Relaxed structures: Sc4InN5

Biaxial strain was applied to Sc4InN5 in the (001) plane. Positive strain is tensile. The atoms and the rest of the lattice relaxed, so that the only stress is the imposed one.

Sc4InN5 (I4/mmm), -0.75% biaxial strain in the (001) plane, relaxed in PBE (VASP):
{"group": "I4/mmm", "cell": {"a": 3.194, "c": 23.021}, "sites": [["In", "2b", 0, 0, 0.5], ["N", "2a", 0, 0, 0], ["N", "4e", 0, 0, 0.2007], ["N", "4e", 0, 0, 0.3957], ["Sc", "4e", 0, 0, 0.1024], ["Sc", "4e", 0, 0, 0.299]]}

Sc4InN5 (I4/mmm), +0.75% biaxial strain in the (001) plane, relaxed in PBE (VASP):
{"group": "I4/mmm", "cell": {"a": 3.242, "c": 22.785}, "sites": [["In", "2b", 0, 0, 0.5], ["N", "2a", 0, 0, 0], ["N", "4e", 0, 0, 0.2006], ["N", "4e", 0, 0, 0.396], ["Sc", "4e", 0, 0, 0.1021], ["Sc", "4e", 0, 0, 0.2991]]}

Sc4InN5 (I4/mmm), +1.5% biaxial strain in the (001) plane, relaxed in PBE (VASP):
{"group": "I4/mmm", "cell": {"a": 3.266, "c": 22.673}, "sites": [["In", "2b", 0, 0, 0.5], ["N", "2a", 0, 0, 0], ["N", "4e", 0, 0, 0.2005], ["N", "4e", 0, 0, 0.3962], ["Sc", "4e", 0, 0, 0.1019], ["Sc", "4e", 0, 0, 0.2991]]}

Sc4InN5 (I4/mmm), +1.5% biaxial strain in the (001) plane, other dimensions held, relaxed in PBE (VASP):
{"group": "I4/mmm", "cell": {"a": 3.266, "c": 22.901}, "sites": [["In", "2b", 0, 0, 0.5], ["N", "2a", 0, 0, 0], ["N", "4e", 0, 0, 0.2006], ["N", "4e", 0, 0, 0.3959], ["Sc", "4e", 0, 0, 0.1022], ["Sc", "4e", 0, 0, 0.2991]]}
